Zr2MoWGe4Si4 (C222)

This crystal was derived from TiWGe2Si2 (F222; itself made from TiSi2 by substitution) by replacing 50% of the W by Mo in an ordered pattern, then replacing Ti by Zr.

Structure relaxed by r2SCAN in our DFT code. Relaxed separately: the hybrid HSE06 (our DFT code), PBEsol (our DFT code) and the machine-learned potential PET-OMat-S.

Computing times, on virtual CPUs of a shared AMD EPYC server
Method | k-points | One run
r2SCAN (our DFT code) | 7×5×5 | 88 s on 1 CPU
PBEsol (our DFT code) | 7×5×5 | 45 s on 1 CPU
LAK (VASP) | 7×5×5 | not given
HSE06 (our DFT code) | 7×5×5 | 1.7 min on 6 CPUs
PET-OMat-S | n/a | under 1 s on 1 CPU
One run is the wall time to compute the 12-atom cell from scratch, at fixed geometry with those k-points, plus any analysis of its bands, orbitals and charges, which differs between methods.

HSE06 tends to make a metal's bands too wide and its moments too large, so a GGA is often nearer to measurement. The density of states is a broadened average over interpolated bands, and can be 20% or more from the value at the Fermi level itself.

Property | Method and value
Formation energy (eV/atom) | r2SCAN gives −0.258, HSE06 gives −0.315, PBEsol gives −0.392, PET-OMat-S gives −0.308
Volume per atom (Å³) | r2SCAN gives 15.99, HSE06 gives 15.72, PBEsol gives 15.48, PET-OMat-S gives 15.86
Bulk modulus (GPa) | HSE06 gives 143, PBEsol gives 151, PET-OMat-S gives 144
Density of states within 0.4 eV of E_F (states/eV per atom) | r2SCAN gives 0.22, HSE06 gives 0.18, PBEsol gives 0.34
Shear modulus (GPa) | HSE06 gives 107, PBEsol gives 98, PET-OMat-S gives 103
Debye temperature from elasticity (K) | HSE06 gives 492, PBEsol gives 470, PET-OMat-S gives 483
Highest phonon at Γ (cm⁻¹) | r2SCAN gives 401, HSE06 gives 413, PBEsol gives 400, PET-OMat-S gives 391

It has no band gap in r2SCAN. It has none in HSE06 either.

At 0 K, PBEsol finds no imaginary vibration at the zone centre.

The crystal is orthorhombic, C222 (No. 21), with a = 8.709 Å, b = 9.016 Å, c = 4.886 Å. Its sites are Si 4g (0, 0.359, 0), 4h (0, 0.140, 1/2); Zr 4k (1/4, 1/4, 0.249); Ge 8l (0.250, 0.100, 0.749); Mo 2c (0, 1/2, 1/2); W 2a (0, 0, 0).